Relaxed structures: NbW2Mo8

Films of NbW2Mo8 with (100) faces were cut to different thicknesses. Each has the bulk's composition, and bare surfaces. Indices refer to the conventional cell of the ordered crystal (C2/m). The in-plane lattice was held at the bulk's, and all atoms relaxed.

The (100) surface of NbW2Mo8 (C2/m), 5.6 Å film, relaxed in r2SCAN:
11
Lattice="4.4747 0 0 0 6.8966 0 0 0 18.1154" pbc="T T F"
W 0 0.805 6.726
Mo 2.237 5.539 7.16
Mo 0 3.181 7.602
Mo 2.237 1.044 8
Mo 0 5.822 8.463
Nb 2.237 3.641 9.058
Mo 0 1.46 9.653
Mo 2.237 6.238 10.116
Mo 0 4.101 10.513
Mo 2.237 1.743 10.956
W 0 6.476 11.39

The (100) surface of NbW2Mo8 (C2/m), 5.6 Å film, relaxed in PBEsol:
11
Lattice="4.4468 0 0 0 6.8544 0 0 0 18.1154" pbc="T T F"
W 0 0.8 6.741
Mo 2.223 5.477 7.173
Mo 0 3.179 7.604
Mo 2.223 1.049 8.01
Mo 0 5.785 8.48
Nb 2.223 3.619 9.058
Mo 0 1.452 9.636
Mo 2.223 6.188 10.105
Mo 0 4.058 10.512
Mo 2.223 1.76 10.943
W 0 6.438 11.374

The (100) surface of NbW2Mo8 (C2/m), 11.2 Å film, relaxed in r2SCAN:
22
Lattice="4.4747 0 0 0 6.8966 0 0 0 23.7315" pbc="T T F"
W 0 0.571 6.711
Mo 2.237 5.774 7.045
Mo 0 3.169 7.59
Mo 2.237 1.085 8.025
Mo 0 5.802 8.517
Nb 2.237 3.646 9.003
Mo 0 1.492 9.559
Mo 2.237 6.202 10.074
Mo 0 4.003 10.617
Mo 2.237 1.817 11.107
W 0 6.547 11.619
W 2.237 4.376 12.112
Mo 0 2.209 12.625
Mo 2.237 0.023 13.114
Mo 0 4.72 13.657
Mo 2.237 2.534 14.173
Nb 0 0.38 14.728
Mo 2.237 5.12 15.214
Mo 0 2.941 15.706
Mo 2.237 0.856 16.142
Mo 0 5.149 16.686
W 2.237 3.455 17.02

The (100) surface of NbW2Mo8 (C2/m), 11.2 Å film, relaxed in PBEsol:
22
Lattice="4.4468 0 0 0 6.8544 0 0 0 23.7315" pbc="T T F"
W 0 0.583 6.753
Mo 2.223 5.719 7.087
Mo 0 3.164 7.613
Mo 2.223 1.088 8.051
Mo 0 5.755 8.548
Nb 2.223 3.622 9.022
Mo 0 1.476 9.58
Mo 2.223 6.161 10.086
Mo 0 3.976 10.619
Mo 2.223 1.807 11.111
W 0 6.508 11.619
W 2.223 4.348 12.112
Mo 0 2.194 12.62
Mo 2.223 0.025 13.112
Mo 0 4.694 13.645
Mo 2.223 2.526 14.151
Nb 0 0.379 14.71
Mo 2.223 5.1 15.184
Mo 0 2.914 15.681
Mo 2.223 0.838 16.118
Mo 0 5.136 16.644
W 2.223 3.419 16.978

The (100) surface of NbW2Mo8 (C2/m), 16.8 Å film, relaxed in r2SCAN:
33
Lattice="4.4747 0 0 0 6.8966 0 0 0 29.3476" pbc="T T F"
W 0 0.581 6.695
Mo 2.237 5.786 7.029
Mo 0 3.167 7.569
Mo 2.237 1.092 8.008
Mo 0 5.804 8.491
Nb 2.237 3.647 8.984
Mo 0 1.494 9.537
Mo 2.237 6.208 10.064
Mo 0 4.008 10.602
Mo 2.237 1.824 11.09
W 0 6.546 11.592
W 2.237 4.38 12.094
Mo 0 2.224 12.609
Mo 2.237 0.029 13.121
Mo 0 4.735 13.649
Mo 2.237 2.573 14.162
Nb 0 0.385 14.674
Mo 2.237 5.094 15.185
Mo 0 2.932 15.699
Mo 2.237 0.741 16.227
Mo 0 5.443 16.739
W 2.237 3.287 17.254
W 0 1.121 17.755
Mo 2.237 5.843 18.258
Mo 0 3.658 18.746
Mo 2.237 1.459 19.283
Mo 0 6.173 19.81
Nb 2.237 4.019 20.364
Mo 0 1.863 20.856
Mo 2.237 6.575 21.34
Mo 0 4.5 21.779
Mo 2.237 1.881 22.319
W 0 0.189 22.653

The (100) surface of NbW2Mo8 (C2/m), 16.8 Å film, relaxed in PBEsol:
33
Lattice="4.4468 0 0 0 6.8544 0 0 0 29.3476" pbc="T T F"
W 0 0.585 6.757
Mo 2.223 5.73 7.092
Mo 0 3.159 7.613
Mo 2.223 1.094 8.052
Mo 0 5.753 8.544
Nb 2.223 3.62 9.023
Mo 0 1.473 9.577
Mo 2.223 6.162 10.095
Mo 0 3.978 10.625
Mo 2.223 1.812 11.112
W 0 6.505 11.614
W 2.223 4.35 12.115
Mo 0 2.206 12.626
Mo 2.223 0.026 13.136
Mo 0 4.705 13.655
Mo 2.223 2.555 14.165
Nb 0 0.383 14.674
Mo 2.223 5.065 15.183
Mo 0 2.915 15.692
Mo 2.223 0.739 16.212
Mo 0 5.413 16.722
W 2.223 3.27 17.233
W 0 1.115 17.734
Mo 2.223 5.808 18.235
Mo 0 3.642 18.723
Mo 2.223 1.457 19.253
Mo 0 6.147 19.77
Nb 2.223 4 20.324
Mo 0 1.866 20.804
Mo 2.223 6.526 21.296
Mo 0 4.461 21.735
Mo 2.223 1.89 22.256
W 0 0.18 22.591
